Relaxed structures: TiWO5

In TiWO5, every Ti atom was replaced by V, Nb or Hf. Each began in the structure of TiWO5, and the atoms and the lattice relaxed within its symmetry.

TiWO5 (Pmm2), relaxed in PBE (VASP):
{"group": "Pmm2", "cell": {"a": 3.838, "b": 12.799, "c": 3.851}, "sites": [["O", "1a", 0, 0, 0.0054], ["O", "1d", 0.5, 0.5, 0.9795], ["O", "2g", 0, 0.1443, 0.5141], ["O", "2g", 0, 0.2988, 0.9979], ["O", "2h", 0.5, 0.1567, 0.008], ["O", "2h", 0.5, 0.3398, 0.4962], ["Ti", "2h", 0.5, 0.3589, 0.9418], ["W", "2g", 0, 0.1498, 0.0495]]}

NbWO5 (Pmmm), relaxed in PBE (VASP):
{"group": "Pmmm", "cell": {"a": 3.848, "b": 3.882, "c": 12.905}, "sites": [["Nb", "2r", 0, 0.5, 0.3528], ["O", "1a", 0, 0, 0], ["O", "1g", 0, 0.5, 0.5], ["O", "2q", 0, 0, 0.3104], ["O", "2r", 0, 0.5, 0.1629], ["O", "2s", 0.5, 0, 0.1489], ["O", "2t", 0.5, 0.5, 0.3475], ["W", "2q", 0, 0, 0.1455]]}

HfWO5 (Pmm2), relaxed in PBE (VASP):
{"group": "Pmm2", "cell": {"a": 3.872, "b": 13.345, "c": 3.916}, "sites": [["Hf", "2h", 0.5, 0.3546, 0.9845], ["O", "1a", 0, 0, 0.9934], ["O", "1d", 0.5, 0.5, 0.9846], ["O", "2g", 0, 0.1387, 0.5008], ["O", "2g", 0, 0.2863, 0.9918], ["O", "2h", 0.5, 0.1487, 0.0019], ["O", "2h", 0.5, 0.3288, 0.4858], ["W", "2g", 0, 0.1429, 0.0462]]}

HfWO5 (Pmm2), held on the lattice of TiWO5, relaxed in PBE (VASP):
{"group": "Pmm2", "cell": {"a": 3.838, "b": 12.799, "c": 3.851}, "sites": [["Hf", "2h", 0.5, 0.352, 0.9769], ["O", "1a", 0, 0, 0.9919], ["O", "1d", 0.5, 0.5, 0.9765], ["O", "2g", 0, 0.1399, 0.5132], ["O", "2g", 0, 0.292, 0.9868], ["O", "2h", 0.5, 0.15, 0.0065], ["O", "2h", 0.5, 0.3206, 0.4794], ["W", "2g", 0, 0.1452, 0.0531]]}
